Crystal record: PdPt3Se6S2 (P1)

This crystal was built from Pd2Se3S (Pc; itself made from PdSe2 by substitution) by replacing 75% of the Pd by Pt in an ordered pattern.

VASP relaxed the cell in PBEsol, with PBE PAW potentials (S, Se, Pd, Pt), a 450 eV cutoff, Gaussian smearing of 0.1 eV. That geometry also served for the hybrid HSE06 (VASP) and r2SCAN (VASP).

Computing times, on virtual CPUs of a shared Intel Xeon server
Method | k-points | One run
PBEsol (VASP) | 4×5×5 | 4 min on 2 CPUs
r2SCAN (VASP) | 4×5×5 | 5.2 min on 4 CPUs
HSE06 (VASP) | 2×3×3 | 5.1 min on 16 CPUs
One run is the wall time to compute the 12-atom cell from scratch, at fixed geometry with those k-points, plus any analysis of its bands, orbitals and charges, which differs between methods.

Spin-orbit coupling is left out of the properties listed below, though the crystal holds Pt. The formation energy's elemental references include the S8 molecule.

Triclinic, P1 (No. 1), with a = 5.633 Å, b = 5.768 Å, c = 8.013 Å, α = 87.7°, β = 89.7°, γ = 90.0°
S (0.635, 0.125, 0.417), (0.365, 0.629, 0.416)
Se (0.360, 0.884, 0.906), (0.859, 0.612, 0.101), (0.142, 0.381, 0.581), (0.860, 0.880, 0.581), (0.640, 0.384, 0.907), (0.138, 0.112, 0.101)
Pt (0.258, 0.999, 0.492), (0.249, 0.498, 0.003), (0.749, 0.998, 0.003)
Pd (0.743, 0.498, 0.491)

Pd has 2 S at 2.33 to 2.34 and 2 Se at 2.44 to 2.45 Å.

Property | Method and value
Band gap (eV) | PBEsol gives 0.37, HSE06 gives 1.17, r2SCAN gives 0.54
Formation energy (eV/atom) | PBEsol gives −0.275
Volume per atom (Å³) | PBEsol gives 21.68
Harmonic-mean electron mass (m_e) | PBEsol gives 0.775
Harmonic-mean hole mass (m_e) | PBEsol gives 0.58

In PBEsol the gap is indirect. The machine-learned potential SevenNet-0 has no result, as it relaxes the crystal to another structure.